Relaxed structures: TiVO4

Films of TiVO4 with (001) faces were cut to different thicknesses. Each has the bulk's composition, and bare surfaces. Indices refer to the conventional cell of the ordered crystal (C2/m). The in-plane lattice was held at the bulk's, and all atoms relaxed.

TiVO4 (C2/m), spin-polarized, relaxed in r2SCAN:
{"group": "C2/m", "cell": {"a": 12.16, "b": 3.728, "c": 6.458, "beta": 107.03}, "sites": [["O", "4i", 0.0575, 0, 0.8718], ["O", "4i", 0.1336, 0, 0.5142], ["O", "4i", 0.1409, 0.5, 0.2143], ["O", "4i", 0.2377, 0.5, 0.8539], ["Ti", "4i", 0.1009, 0, 0.1974], ["V", "4i", 0.1971, 0, 0.7804]]}

The (001) surface of TiVO4 (C2/m), 6.2 Å film, spin-polarized, relaxed in HSE06:
12
Lattice="3.7235 0 0 -1.8617 6.0749 0 0 0 18.9914" pbc="T T F"
O 1.862 5.546 6.26
V 1.862 5.192 7.769
O 1.862 3.153 7.973
O 0 4.836 8.354
Ti 0 2.974 8.506
O 0 0.956 8.691
O 0 2.88 10.301
Ti 0 0.862 10.485
O 1.862 5.075 10.637
O 1.862 0.684 11.018
V 0 4.72 11.223
O 0 4.366 12.731

The (001) surface of TiVO4 (C2/m), 6.2 Å film, spin-polarized, relaxed in PBEsol:
12
Lattice="3.7078 0 0 -1.8539 6.0457 0 0 0 18.9914" pbc="T T F"
O 1.854 5.471 6.389
O 1.854 3.119 7.94
V 1.854 5.128 7.918
Ti 0 2.931 8.481
O 0 4.878 8.486
O 0 0.947 8.687
O 0 2.871 10.305
Ti 0 0.888 10.511
O 1.854 4.986 10.505
O 1.854 0.699 11.051
V 0 4.736 11.074
O 0 4.393 12.602

The (001) surface of TiVO4 (C2/m), 6.2 Å film, spin-polarized, relaxed in r2SCAN:
12
Lattice="3.7289 0 0 -1.8645 6.0804 0 0 0 18.9914" pbc="T T F"
O 1.864 5.546 6.274
V 1.864 5.202 7.799
O 1.864 3.158 7.966
O 0 4.857 8.386
Ti 0 2.973 8.501
O 0 0.959 8.676
O 0 2.882 10.315
Ti 0 0.867 10.49
O 1.864 5.064 10.606
O 1.864 0.682 11.025
V 0 4.719 11.192
O 0 4.374 12.717

The (001) surface of TiVO4 (C2/m), 12.3 Å film, spin-polarized, relaxed in HSE06:
24
Lattice="3.7235 0 0 -1.8617 6.0749 0 0 0 25.1494" pbc="T T F"
O 1.862 5.536 6.375
O 1.862 3.116 7.929
V 1.862 5.172 7.884
Ti 0 2.858 8.427
O 0 4.789 8.496
O 0 0.974 8.698
O 0 2.857 10.255
O 1.862 5.041 10.524
Ti 0 0.918 10.593
O 1.862 0.563 10.812
V 0 4.701 10.962
O 0 1.332 12.584
O 0 4.423 12.566
V 0 1.054 14.188
O 1.862 5.192 14.337
O 1.862 0.714 14.626
Ti 0 4.837 14.557
O 0 2.898 14.895
O 0 4.781 16.451
O 0 0.966 16.653
Ti 0 2.897 16.723
O 1.862 2.638 17.221
V 1.862 0.583 17.266
O 1.862 0.219 18.774

The (001) surface of TiVO4 (C2/m), 12.3 Å film, spin-polarized, relaxed in PBEsol:
24
Lattice="3.7078 0 0 -1.8539 6.0457 0 0 0 25.1494" pbc="T T F"
O 1.854 5.44 6.451
O 1.854 3.168 8.02
V 1.854 5.177 7.995
Ti 0 2.765 8.483
O 0 4.895 8.536
O 0 0.983 8.591
O 0 2.887 10.31
O 1.854 5.062 10.465
O 1.854 0.684 10.721
V 0 4.797 10.748
Ti 0 1.031 10.866
O 0 4.549 12.484
O 0 1.178 12.666
Ti 0 4.696 14.284
V 0 0.931 14.401
O 1.854 5.043 14.428
O 1.854 0.665 14.684
O 0 2.84 14.84
O 0 0.833 16.613
O 0 4.745 16.559
Ti 0 2.962 16.667
O 1.854 2.56 17.13
V 1.854 0.55 17.154
O 1.854 0.287 18.699

The (001) surface of TiVO4 (C2/m), 12.3 Å film, spin-polarized, relaxed in r2SCAN:
24
Lattice="3.7289 0 0 -1.8645 6.0804 0 0 0 25.1494" pbc="T T F"
O 1.864 5.516 6.401
O 1.864 3.112 7.921
V 1.864 5.167 7.927
Ti 0 2.835 8.411
O 0 4.804 8.548
O 0 0.963 8.69
O 0 2.855 10.262
O 1.864 5.042 10.501
Ti 0 0.934 10.629
O 1.864 0.572 10.819
V 0 4.701 10.923
O 0 1.337 12.599
O 0 4.423 12.55
V 0 1.059 14.226
O 1.864 5.188 14.33
Ti 0 4.826 14.52
O 1.864 0.718 14.648
O 0 2.905 14.887
O 0 4.798 16.459
O 0 0.957 16.602
Ti 0 2.925 16.738
V 1.864 0.593 17.223
O 1.864 2.648 17.228
O 1.864 0.244 18.749

The (001) surface of TiVO4 (C2/m), 18.5 Å film, spin-polarized, relaxed in HSE06:
36
Lattice="3.7235 0 0 -1.8617 6.0749 0 0 0 31.3075" pbc="T T F"
O 1.862 5.558 6.421
O 1.862 3.139 7.948
V 1.862 5.196 7.931
Ti 0 2.858 8.436
O 0 4.812 8.553
O 0 1.007 8.718
O 0 2.88 10.27
O 1.862 5.092 10.501
Ti 0 0.973 10.646
O 1.862 0.615 10.822
V 0 4.75 10.903
O 0 4.448 12.51
O 0 1.303 12.634
V 0 1.025 14.251
O 1.862 5.151 14.323
Ti 0 4.719 14.481
O 1.862 0.671 14.724
O 0 2.901 14.872
O 0 4.773 16.436
O 0 0.927 16.584
Ti 0 2.955 16.827
O 1.862 2.522 16.985
V 1.862 0.573 17.056
O 1.862 0.296 18.674
O 0 3.225 18.797
V 0 2.923 20.405
O 0 0.983 20.485
Ti 1.862 0.626 20.661
O 1.862 2.581 20.806
O 0 4.794 21.037
O 1.862 0.591 22.589
O 0 2.861 22.754
Ti 0 4.815 22.872
V 1.862 2.477 23.376
O 1.862 4.534 23.36
O 1.862 2.115 24.886

The (001) surface of TiVO4 (C2/m), 18.5 Å film, spin-polarized, relaxed in PBEsol:
36
Lattice="3.7078 0 0 -1.8539 6.0457 0 0 0 31.3075" pbc="T T F"
O 1.854 5.458 6.465
O 1.854 3.156 8.004
V 1.854 5.171 8.006
Ti 0 2.772 8.471
O 0 4.871 8.535
O 0 0.98 8.617
O 0 2.882 10.302
O 1.854 5.057 10.462
O 1.854 0.638 10.741
Ti 0 1.014 10.827
V 0 4.761 10.825
O 0 4.51 12.494
O 0 1.23 12.648
V 0 1.032 14.368
Ti 0 4.652 14.399
O 1.854 5.122 14.377
O 1.854 0.706 14.743
O 0 2.862 14.845
O 0 4.775 16.463
O 0 0.885 16.565
V 1.854 0.559 16.939
O 1.854 2.514 16.931
Ti 0 2.985 16.908
O 1.854 0.361 18.66
O 0 3.126 18.814
Ti 1.854 0.576 20.48
V 0 2.876 20.482
O 0 0.953 20.566
O 1.854 2.579 20.845
O 0 4.755 21.006
O 1.854 0.611 22.691
O 0 2.765 22.772
Ti 0 4.864 22.837
V 1.854 2.466 23.302
O 1.854 4.481 23.304
O 1.854 2.178 24.842

The (001) surface of TiVO4 (C2/m), 18.5 Å film, spin-polarized, relaxed in r2SCAN:
36
Lattice="3.7289 0 0 -1.8645 6.0804 0 0 0 31.3075" pbc="T T F"
O 1.864 5.543 6.428
O 1.864 3.14 7.93
V 1.864 5.194 7.955
Ti 0 2.836 8.41
O 0 4.833 8.581
O 0 0.996 8.694
O 0 2.877 10.267
O 1.864 5.091 10.47
Ti 0 0.986 10.673
O 1.864 0.622 10.814
V 0 4.748 10.86
O 0 4.459 12.496
O 0 1.302 12.633
V 0 1.034 14.275
O 1.864 5.156 14.326
Ti 0 4.706 14.449
O 1.864 0.679 14.739
O 0 2.897 14.863
O 0 4.783 16.444
O 0 0.921 16.569
Ti 0 2.974 16.859
V 1.864 0.566 17.032
O 1.864 2.524 16.982
O 1.864 0.298 18.674
O 0 3.221 18.812
V 0 2.933 20.447
O 0 0.978 20.494
Ti 1.864 0.614 20.634
O 1.864 2.59 20.837
O 0 4.803 21.041
O 1.864 0.604 22.613
O 0 2.847 22.727
Ti 0 4.844 22.898
V 1.864 2.487 23.352
O 1.864 4.54 23.378
O 1.864 2.138 24.88
